Crystal record: Li2AlBSe4 (I-4)

This crystal was derived from Cu2AlBSe4 (I-4) by replacing Cu by Li.

Structure relaxed by PBEsol in the program VASP. Relaxed separately: the hybrid HSE06 (VASP), the machine-learned potential PET-OMAD-S+D3(BJ) and r2SCAN (GPAW).

Computing times, on virtual CPUs of a shared Intel Xeon server
Method | k-points | One run
PBEsol (VASP) | 6×6×6 | not given
r2SCAN (GPAW) | 6×6×6 | 3.3 min on 2 CPUs
OFR2 (VASP) | 6×6×6 | not given
r2SCAN0 (VASP) | 3×3×3 | not given
HSE06 (VASP) | 3×3×3 | not given
RPA@r2SCAN (VASP) | n/a | not given
PET-OMAD-S+D3(BJ) | n/a | under 1 s on 1 CPU
One run is the wall time to compute the 8-atom cell from scratch, at fixed geometry with those k-points, plus any analysis of its bands, orbitals and charges, which differs between methods. Semilocal runs correct the energies, forces and stresses of r2SCAN0 (VASP) and HSE06 (VASP) for a coarse k-mesh, and a single run's time leaves them out. The RPA's time for a cell covers about twenty starts of its program, on the primitive cell and several k-meshes, which count as one run.

The HSE06 k-mesh is coarse, which can put its gap about 0.05 eV off.

The crystal is tetragonal (I-4). Its primitive cell in POSCAR format:
Li2AlBSe4
1.0
-2.8866 2.8866 4.8667
2.8866 -2.8866 4.8667
2.8866 2.8866 -4.8667
B Al Li Se
1 1 2 4
Direct
0.75 0.25 0.5
0.5 0.5 0
0 0 0
0.25 0.75 0.5
0.6482 0.1606 0.0761
0.8394 0.9155 0.4876
0.0845 0.5721 0.9239
0.4279 0.3518 0.5124

Li has 4 Se at 2.48 to 2.61 Å; Al has 4 Se at 2.40 Å; B has 4 Se at 2.07 Å.

Property | Method and value
Band gap (eV) | PBEsol gives 2.43, HSE06 gives 3.50, r2SCAN gives 3.05
Formation energy (eV/atom) | PBEsol gives −0.793, HSE06 gives −0.931, PET-OMAD-S+D3(BJ) gives −0.770, r2SCAN gives −0.941
Volume per atom (Å³) | PBEsol gives 20.28, HSE06 gives 20.42, PET-OMAD-S+D3(BJ) gives 19.43, r2SCAN gives 20.65
Bulk modulus (GPa) | PBEsol gives 47, PET-OMAD-S+D3(BJ) gives 50, r2SCAN gives 48
Harmonic-mean electron mass (m_e) | PBEsol gives 0.421, HSE06 gives 0.408, r2SCAN gives 0.422
Harmonic-mean hole mass (m_e) | PBEsol gives 0.44, HSE06 gives 0.45, r2SCAN gives 0.48

In PBEsol the gap is direct; the valence edge is mainly Se p.

At 0 K, PBEsol finds no imaginary vibration at the zone centre. The RPA's numerical error is about 5 meV per atom in a crystal with a clear gap and 15 in one without, or at times three times that, so it doesn't resolve smaller differences. In RPA@r2SCAN (VASP), at the PBEsol geometry and so with some strain energy, this crystal's formation energy from the elements is −0.995 eV/atom.